Relaxed structures: Ca2PdPtH8

In Ca2PdPtH8, every Ca atom was replaced by Mg, Sr, Cd or Ba. Each began in the structure of Ca2PdPtH8, and the atoms and the lattice relaxed within its symmetry.

Ca2PdPtH8 (C2/m), relaxed in BLYP (VASP):
{"group": "C2/m", "cell": {"a": 8.281, "b": 4.927, "c": 7.811, "beta": 118.67}, "sites": [["Ca", "4i", 0.0113, 0, 0.255], ["H", "8j", 0.1569, 0.2588, 0.5774], ["H", "8j", 0.1594, 0.26, 0.0776], ["Pd", "2d", 0, 0.5, 0.5], ["Pt", "2b", 0, 0.5, 0]]}

Ca2PdPtH8 (C2/m), relaxed in SCAN+rVV10 (VASP):
{"group": "C2/m", "cell": {"a": 7.823, "b": 4.79, "c": 7.765, "beta": 119.59}, "sites": [["Ca", "4i", 0.0015, 0, 0.7519], ["H", "8j", 0.1643, 0.2551, 0.0831], ["H", "8j", 0.1654, 0.2566, 0.5819], ["Pd", "2b", 0, 0.5, 0], ["Pt", "2d", 0, 0.5, 0.5]]}

Ca2PdPtH8 (C2/m), relaxed in r2SCAN+SOC (our DFT code):
{"group": "C2/m", "cell": {"a": 7.902, "b": 4.834, "c": 7.769, "beta": 119.39}, "sites": [["Ca", "4i", 0.0027, 0, 0.7522], ["H", "8j", 0.1628, 0.256, 0.0821], ["H", "8j", 0.1646, 0.2572, 0.5816], ["Pd", "2b", 0, 0.5, 0], ["Pt", "2d", 0, 0.5, 0.5]]}

Ca2PdPtH8 (C2/m), relaxed in HSE06 (our DFT code):
{"group": "C2/m", "cell": {"a": 7.927, "b": 4.865, "c": 7.79, "beta": 119.39}, "sites": [["Ca", "4i", 0.0026, 0, 0.7521], ["H", "8j", 0.1619, 0.2574, 0.0818], ["H", "8j", 0.164, 0.2579, 0.5812], ["Pd", "2b", 0, 0.5, 0], ["Pt", "2d", 0, 0.5, 0.5]]}

Ca2PdPtH8 (C2/m), relaxed in HSE12+SOC (our DFT code):
{"group": "C2/m", "cell": {"a": 7.929, "b": 4.86, "c": 7.787, "beta": 119.36}, "sites": [["Ca", "4i", 0.0028, 0, 0.7523], ["H", "8j", 0.1617, 0.2576, 0.082], ["H", "8j", 0.1636, 0.2584, 0.5806], ["Pd", "2b", 0, 0.5, 0], ["Pt", "2d", 0, 0.5, 0.5]]}

Ca2PdPtH8 (C2/m), relaxed in vdW-DF-cx (SIESTA):
{"group": "C2/m", "cell": {"a": 7.812, "b": 4.784, "c": 7.723, "beta": 119.65}, "sites": [["Ca", "4i", 0.0019, 0, 0.252], ["H", "8j", 0.1667, 0.2496, 0.5835], ["H", "8j", 0.1686, 0.2506, 0.0838], ["Pd", "2d", 0, 0.5, 0.5], ["Pt", "2b", 0, 0.5, 0]]}

Mg2PdPtH8 (C2/m), relaxed in PBEsol (our DFT code):
{"group": "C2/m", "cell": {"a": 8.553, "b": 4.529, "c": 5.853, "beta": 110.15}, "sites": [["H", "8j", 0.145, 0.2494, 0.1012], ["H", "8j", 0.149, 0.2601, 0.5269], ["Mg", "4i", 0.111, 0, 0.7886], ["Pd", "2b", 0, 0.5, 0], ["Pt", "2d", 0, 0.5, 0.5]]}

Mg2PdPtH8 (C2/m), relaxed in r2SCAN+SOC (our DFT code):
{"group": "C2/m", "cell": {"a": 8.755, "b": 4.549, "c": 5.966, "beta": 110.5}, "sites": [["H", "8j", 0.1431, 0.2525, 0.0835], ["H", "8j", 0.1437, 0.2606, 0.5288], ["Mg", "4i", 0.1192, 0, 0.7865], ["Pd", "2b", 0, 0.5, 0], ["Pt", "2d", 0, 0.5, 0.5]]}

Mg2PdPtH8 (C2/m), relaxed in HSE06 (our DFT code):
{"group": "C2/m", "cell": {"a": 8.774, "b": 4.567, "c": 6.015, "beta": 111.06}, "sites": [["H", "8j", 0.1428, 0.2528, 0.0814], ["H", "8j", 0.145, 0.2617, 0.5345], ["Mg", "4i", 0.1181, 0, 0.7863], ["Pd", "2b", 0, 0.5, 0], ["Pt", "2d", 0, 0.5, 0.5]]}

Mg2PdPtH8 (C2/m), relaxed in HSE12+SOC (our DFT code):
{"group": "C2/m", "cell": {"a": 8.777, "b": 4.565, "c": 6.025, "beta": 111.16}, "sites": [["H", "8j", 0.1425, 0.2528, 0.0799], ["H", "8j", 0.1447, 0.2619, 0.5352], ["Mg", "4i", 0.1194, 0, 0.7866], ["Pd", "2b", 0, 0.5, 0], ["Pt", "2d", 0, 0.5, 0.5]]}

Sr2PdPtH8 (C2/m), relaxed in r2SCAN+SOC (our DFT code):
{"group": "C2/m", "cell": {"a": 8.221, "b": 4.976, "c": 8.227, "beta": 118.5}, "sites": [["H", "8j", 0.0786, 0.2372, 0.4193], ["H", "8j", 0.0813, 0.2634, 0.9208], ["Pd", "2c", 0, 0, 0.5], ["Pt", "2b", 0, 0.5, 0], ["Sr", "4i", 0.25, 0.5, 0.7488]]}

Sr2PdPtH8 (C2/m), relaxed in HSE06 (our DFT code):
{"group": "C2/m", "cell": {"a": 8.232, "b": 5.013, "c": 8.239, "beta": 118.55}, "sites": [["H", "8j", 0.0783, 0.2357, 0.4196], ["H", "8j", 0.0811, 0.2644, 0.9209], ["Pd", "2c", 0, 0, 0.5], ["Pt", "2b", 0, 0.5, 0], ["Sr", "4i", 0.2499, 0, 0.2512]]}

Sr2PdPtH8 (C2/m), relaxed in HSE12+SOC (our DFT code):
{"group": "C2/m", "cell": {"a": 8.223, "b": 5.007, "c": 8.231, "beta": 118.54}, "sites": [["H", "8j", 0.078, 0.2357, 0.4194], ["H", "8j", 0.0813, 0.2647, 0.9212], ["Pd", "2c", 0, 0, 0.5], ["Pt", "2b", 0, 0.5, 0], ["Sr", "4i", 0.25, 0, 0.2512]]}

Cd2PdPtH8 (C2/m), unstable to distortion according to a learned potential, relaxed in PBEsol (our DFT code):
{"group": "C2/m", "cell": {"a": 8.786, "b": 4.612, "c": 5.89, "beta": 107.73}, "sites": [["Cd", "4i", 0.1216, 0, 0.2871], ["H", "8j", 0.1388, 0.2522, 0.5975], ["H", "8j", 0.1519, 0.2788, 0.0262], ["Pd", "2d", 0, 0.5, 0.5], ["Pt", "2b", 0, 0.5, 0]]}

Cd2PdPtH8 (C2/m), unstable to distortion according to a learned potential, relaxed in r2SCAN+SOC (our DFT code):
{"group": "C2/m", "cell": {"a": 8.994, "b": 4.659, "c": 6.002, "beta": 107.94}, "sites": [["Cd", "4i", 0.1249, 0, 0.2864], ["H", "8j", 0.1366, 0.2558, 0.5845], ["H", "8j", 0.1445, 0.2762, 0.0263], ["Pd", "2d", 0, 0.5, 0.5], ["Pt", "2b", 0, 0.5, 0]]}

Cd2PdPtH8 (C2/m), unstable to distortion according to a learned potential, relaxed in HSE06 (our DFT code):
{"group": "C2/m", "cell": {"a": 9.023, "b": 4.691, "c": 6.016, "beta": 108.09}, "sites": [["Cd", "4i", 0.1247, 0, 0.2851], ["H", "8j", 0.1357, 0.2572, 0.5832], ["H", "8j", 0.145, 0.2782, 0.0298], ["Pd", "2d", 0, 0.5, 0.5], ["Pt", "2b", 0, 0.5, 0]]}

Cd2PdPtH8 (C2/m), unstable to distortion according to a learned potential, relaxed in HSE12+SOC (our DFT code):
{"group": "C2/m", "cell": {"a": 9.013, "b": 4.685, "c": 6.012, "beta": 108.13}, "sites": [["Cd", "4i", 0.126, 0, 0.2855], ["H", "8j", 0.1354, 0.2569, 0.583], ["H", "8j", 0.1444, 0.2775, 0.0294], ["Pd", "2d", 0, 0.5, 0.5], ["Pt", "2b", 0, 0.5, 0]]}

Ba2PdPtH8 (C2/m), relaxed in PBEsol (our DFT code):
{"group": "C2/m", "cell": {"a": 8.571, "b": 4.978, "c": 8.577, "beta": 117.05}, "sites": [["Ba", "4i", 0.2498, 0, 0.2504], ["H", "8j", 0.0769, 0.2383, 0.422], ["H", "8j", 0.0786, 0.2615, 0.9223], ["Pd", "2c", 0, 0, 0.5], ["Pt", "2b", 0, 0.5, 0]]}

Ba2PdPtH8 (C2/m), relaxed in BLYP (VASP):
{"group": "C2/m", "cell": {"a": 8.903, "b": 5.273, "c": 8.911, "beta": 117.33}, "sites": [["Ba", "4i", 0.2496, 0, 0.2509], ["H", "8j", 0.0748, 0.2255, 0.4233], ["H", "8j", 0.0772, 0.2747, 0.9245], ["Pd", "2c", 0, 0, 0.5], ["Pt", "2b", 0, 0.5, 0]]}

Ba2PdPtH8 (C2/m), relaxed in SCAN+rVV10 (VASP):
{"group": "C2/m", "cell": {"a": 8.628, "b": 5.021, "c": 8.623, "beta": 116.9}, "sites": [["Ba", "4i", 0.2496, 0, 0.2505], ["H", "8j", 0.0757, 0.234, 0.4221], ["H", "8j", 0.0781, 0.2671, 0.9241], ["Pd", "2c", 0, 0, 0.5], ["Pt", "2b", 0, 0.5, 0]]}

Ba2PdPtH8 (C2/m), relaxed in r2SCAN+SOC (our DFT code):
{"group": "C2/m", "cell": {"a": 8.691, "b": 5.091, "c": 8.697, "beta": 117.16}, "sites": [["Ba", "4i", 0.2498, 0, 0.2506], ["H", "8j", 0.0756, 0.2315, 0.4227], ["H", "8j", 0.0777, 0.2689, 0.9239], ["Pd", "2c", 0, 0, 0.5], ["Pt", "2b", 0, 0.5, 0]]}

Ba2PdPtH8 (C2/m), relaxed in HSE06 (our DFT code):
{"group": "C2/m", "cell": {"a": 8.692, "b": 5.14, "c": 8.697, "beta": 117.34}, "sites": [["Ba", "4i", 0.2497, 0, 0.2506], ["H", "8j", 0.0753, 0.2295, 0.4228], ["H", "8j", 0.0778, 0.2705, 0.9241], ["Pd", "2c", 0, 0, 0.5], ["Pt", "2b", 0, 0.5, 0]]}

Ba2PdPtH8 (C2/m), relaxed in HSE12+SOC (our DFT code):
{"group": "C2/m", "cell": {"a": 8.679, "b": 5.134, "c": 8.685, "beta": 117.3}, "sites": [["Ba", "4i", 0.2497, 0, 0.2506], ["H", "8j", 0.0752, 0.2295, 0.4227], ["H", "8j", 0.0779, 0.2707, 0.9242], ["Pd", "2c", 0, 0, 0.5], ["Pt", "2b", 0, 0.5, 0]]}

Ba2PdPtH8 (C2/m), relaxed in vdW-DF-cx (SIESTA):
{"group": "C2/m", "cell": {"a": 8.597, "b": 5.006, "c": 8.601, "beta": 117.05}, "sites": [["Ba", "4i", 0.2497, 0, 0.2505], ["H", "8j", 0.0776, 0.2387, 0.4212], ["H", "8j", 0.0795, 0.2619, 0.922], ["Pd", "2c", 0, 0, 0.5], ["Pt", "2b", 0, 0.5, 0]]}

Cd2PdPtH8 (C2/m), held on the lattice of Ca2PdPtH8, relaxed in r2SCAN (our DFT code):
{"group": "C2/m", "cell": {"a": 7.9, "b": 4.839, "c": 7.767, "beta": 119.39}, "sites": [["Cd", "4i", 0.1103, 0, 0.7541], ["H", "8j", 0.0933, 0.2782, 0.4089], ["H", "8j", 0.1525, 0.2429, 0.1007], ["Pd", "2b", 0, 0.5, 0], ["Pt", "2d", 0, 0.5, 0.5]]}

Cd2PdPtH8 (C2/m), held on the lattice of Ca2PdPtH8, relaxed in PBEsol (our DFT code):
{"group": "C2/m", "cell": {"a": 7.784, "b": 4.789, "c": 7.648, "beta": 119.38}, "sites": [["Cd", "4i", 0.1059, 0, 0.7525], ["H", "8j", 0.1039, 0.2788, 0.4136], ["H", "8j", 0.1536, 0.2374, 0.1031], ["Pd", "2b", 0, 0.5, 0], ["Pt", "2d", 0, 0.5, 0.5]]}

Cd2PdPtH8 (C2/m), held on the lattice of Ca2PdPtH8, relaxed in r2SCAN+SOC (our DFT code):
{"group": "C2/m", "cell": {"a": 7.901, "b": 4.834, "c": 7.77, "beta": 119.39}, "sites": [["Cd", "4i", 0.1104, 0, 0.7539], ["H", "8j", 0.0938, 0.2783, 0.4097], ["H", "8j", 0.1525, 0.2427, 0.1009], ["Pd", "2b", 0, 0.5, 0], ["Pt", "2d", 0, 0.5, 0.5]]}

Cd2PdPtH8 (C2/m), held on the lattice of Ca2PdPtH8, relaxed in HSE06 (our DFT code):
{"group": "C2/m", "cell": {"a": 7.925, "b": 4.865, "c": 7.794, "beta": 119.41}, "sites": [["Cd", "4i", 0.1131, 0, 0.7513], ["H", "8j", 0.09, 0.2801, 0.4057], ["H", "8j", 0.1509, 0.2443, 0.1002], ["Pd", "2b", 0, 0.5, 0], ["Pt", "2d", 0, 0.5, 0.5]]}

Cd2PdPtH8 (C2/m), held on the lattice of Ca2PdPtH8, relaxed in HSE12+SOC (our DFT code):
{"group": "C2/m", "cell": {"a": 7.927, "b": 4.86, "c": 7.792, "beta": 119.39}, "sites": [["Cd", "4i", 0.1134, 0, 0.7514], ["H", "8j", 0.0894, 0.2799, 0.4057], ["H", "8j", 0.151, 0.2448, 0.1003], ["Pd", "2b", 0, 0.5, 0], ["Pt", "2d", 0, 0.5, 0.5]]}
